Relaxed structures: Ba2HfOS3

In Ba2HfOS3, every Hf atom was replaced by Ti or Sn. Each began in the structure of Ba2HfOS3, and the atoms and the lattice relaxed within its symmetry.

Ba2HfOS3 (Immm), relaxed in PBEsol (VASP):
{"group": "Immm", "cell": {"a": 4.108, "b": 4.976, "c": 16.022}, "sites": [["Ba", "4i", 0, 0, 0.3546], ["Hf", "2a", 0, 0, 0], ["O", "2b", 0, 0.5, 0.5], ["S", "2d", 0, 0.5, 0], ["S", "4i", 0, 0, 0.1609]]}

Ba2HfOS3 (Immm), relaxed in WC (GPAW):
{"group": "Immm", "cell": {"a": 4.134, "b": 4.989, "c": 16.072}, "sites": [["Ba", "4i", 0, 0, 0.3546], ["Hf", "2a", 0, 0, 0], ["O", "2b", 0, 0.5, 0.5], ["S", "2d", 0, 0.5, 0], ["S", "4i", 0, 0, 0.1609]]}

Ba2TiOS3 (Immm), unstable to distortion according to a learned potential, relaxed in PBEsol (VASP):
{"group": "Immm", "cell": {"a": 3.951, "b": 4.863, "c": 15.874}, "sites": [["Ba", "4i", 0, 0, 0.3551], ["O", "2b", 0, 0.5, 0.5], ["S", "2d", 0, 0.5, 0], ["S", "4i", 0, 0, 0.1572], ["Ti", "2a", 0, 0, 0]]}

Ba2SnOS3 (Immm), unstable to distortion according to a learned potential, relaxed in PBEsol (VASP):
{"group": "Immm", "cell": {"a": 4.204, "b": 4.993, "c": 15.781}, "sites": [["Ba", "4i", 0, 0, 0.358], ["O", "2b", 0, 0.5, 0.5], ["S", "2d", 0, 0.5, 0], ["S", "4i", 0, 0, 0.1616], ["Sn", "2a", 0, 0, 0]]}

Ba2SnOS3 (Immm), unstable to distortion according to a learned potential, relaxed in WC (GPAW):
{"group": "Immm", "cell": {"a": 4.201, "b": 5.004, "c": 15.851}, "sites": [["Ba", "4i", 0, 0, 0.3578], ["O", "2b", 0, 0.5, 0.5], ["S", "2d", 0, 0.5, 0], ["S", "4i", 0, 0, 0.1611], ["Sn", "2a", 0, 0, 0]]}

Ba2SnOS3 (Immm), unstable to distortion according to a learned potential, relaxed in AM05 (SIESTA):
{"group": "Immm", "cell": {"a": 4.254, "b": 5.019, "c": 15.901}, "sites": [["Ba", "4i", 0, 0, 0.359], ["O", "2b", 0, 0.5, 0.5], ["S", "2d", 0, 0.5, 0], ["S", "4i", 0, 0, 0.1616], ["Sn", "2a", 0, 0, 0]]}

Ba2TiOS3 (Immm), held on the lattice of Ba2HfOS3, relaxed in r2SCAN (VASP):
{"group": "Immm", "cell": {"a": 4.128, "b": 5.031, "c": 16.258}, "sites": [["Ba", "4i", 0, 0, 0.3574], ["O", "2b", 0, 0.5, 0.5], ["S", "2d", 0, 0.5, 0], ["S", "4i", 0, 0, 0.1544], ["Ti", "2a", 0, 0, 0]]}

Ba2TiOS3 (Immm), held on the lattice of Ba2HfOS3, relaxed in PBEsol (VASP):
{"group": "Immm", "cell": {"a": 4.108, "b": 4.976, "c": 16.022}, "sites": [["Ba", "4i", 0, 0, 0.3575], ["O", "2b", 0, 0.5, 0.5], ["S", "2d", 0, 0.5, 0], ["S", "4i", 0, 0, 0.1553], ["Ti", "2a", 0, 0, 0]]}
